Relaxed structures: IrCu2

Biaxial strain was applied to IrCu2 in the (110) plane. Positive strain is tensile. Indices refer to the conventional cell of the ordered crystal (I4/mmm). On the cubic axes of the simpler crystal in which Cu and Ir aren't told apart, (110) is of the type {100}. The atoms and the rest of the lattice relaxed, so that the only stress is the imposed one.

IrCu2 (I4/mmm), relaxed in PBEsol (Quantum ESPRESSO) (doubtful):
{"group": "I4/mmm", "cell": {"a": 2.634, "c": 10.689}, "sites": [["Cu", "4e", 0, 0, 0.3289], ["Ir", "2a", 0, 0, 0]]}

IrCu2 (I4/mmm), -0.5% biaxial strain in the (110) plane, relaxed in PBEsol (Quantum ESPRESSO) (doubtful):
{"group": "Fmmm", "cell": {"a": 3.706, "b": 3.746, "c": 10.636}, "sites": [["Cu", "8i", 0, 0, 0.3287], ["Ir", "4a", 0, 0, 0]]}

IrCu2 (I4/mmm), -1% biaxial strain in the (110) plane, relaxed in PBEsol (Quantum ESPRESSO) (doubtful):
{"group": "Fmmm", "cell": {"a": 3.687, "b": 3.767, "c": 10.582}, "sites": [["Cu", "8i", 0, 0, 0.3286], ["Ir", "4a", 0, 0, 0]]}

IrCu2 (I4/mmm), -1.5% biaxial strain in the (110) plane, relaxed in PBEsol (Quantum ESPRESSO) (doubtful):
{"group": "Fmmm", "cell": {"a": 3.669, "b": 3.789, "c": 10.529}, "sites": [["Cu", "8i", 0, 0, 0.3284], ["Ir", "4a", 0, 0, 0]]}

IrCu2 (I4/mmm), -1.5% biaxial strain in the (110) plane, other dimensions held, relaxed in PBEsol (Quantum ESPRESSO) (doubtful):
{"group": "Fmmm", "cell": {"a": 3.669, "b": 3.725, "c": 10.529}, "sites": [["Cu", "8i", 0, 0, 0.3281], ["Ir", "4a", 0, 0, 0]]}
